Cs2LaAgBr6 (Fm-3m)

Cs2LaAgBr6 was built from Cs2YAgBr6 (Fm-3m) by replacing Y by La.

VASP relaxed the cell in HSE06, with PBE PAW potentials (Br, Ag, Cs_sv, La), a 500 eV cutoff, Gaussian smearing of 0.02 eV, 25% exact exchange screened at 0.2 1/Å, and energies, forces and stresses corrected to twice the k-points along each axis by r2SCAN's change. That geometry also served for TASK (GPAW). A copy was also relaxed with r2SCAN (VASP) and the machine-learned potential MACE-MPA-0.

Computing times, on virtual CPUs of a shared Intel Xeon server
Method | k-points | One run
HSE06 (VASP) | 3×3×3 | not given
r2SCAN (VASP) | 4×4×4 | not given
TASK (GPAW) | 4×4×4 | 3.7 min on 2 CPUs
revPBE0 (VASP) | 3×3×3 | not given
HSE06+BSE (VASP) | 4×4×4 | not given
MACE-MPA-0 | n/a | under 1 s on 1 CPU
One run is the wall time to compute the 10-atom cell from scratch, at fixed geometry with those k-points, plus any analysis of its bands, orbitals and charges, which differs between methods. Semilocal runs correct the energies, forces and stresses of HSE06 (VASP) for a coarse k-mesh, and a single run's time leaves them out. The time of a method with +BSE in its name includes its semilocal bands and screening, but not the run whose gap it borrows.

The formation energy's elemental references include the Br2 molecule. TASK is a meta-GGA for band gaps, whose exchange depends strongly on the kinetic energy density, with LDA correlation.

Band gap (eV): HSE06 gives 4.65, r2SCAN gives 3.78, TASK gives 4.23
Formation energy (eV/atom): HSE06 gives −1.841, r2SCAN gives −1.965, MACE-MPA-0 gives −1.781
Volume per atom (Å³): HSE06 gives 38.89, r2SCAN gives 38.14, MACE-MPA-0 gives 39.46
Bulk modulus (GPa): MACE-MPA-0 gives 19
Harmonic-mean hole mass (m_e): r2SCAN gives 0.72
Shear modulus (GPa): MACE-MPA-0 gives 7
Debye temperature from elasticity (K): MACE-MPA-0 gives 123
Highest TO phonon at Γ (cm⁻¹): MACE-MPA-0 gives 174

In HSE06 the gap is indirect; the conduction edge is mainly Ag s and Br s.

At 0 K, PBEsol in the program VASP finds it unstable, with imaginary vibration at the zone centre (down to 25i cm⁻¹).

Cubic, Fm-3m (No. 225), with a = 11.587 Å
Br 24e (0, 0, 0.2483)
La 4b (0, 0, 1/2)
Ag 4a (0, 0, 0)
Cs 8c (1/4, 1/4, 1/4)

La has 6 Br at 2.92 Å; Ag has 6 Br at 2.88 Å.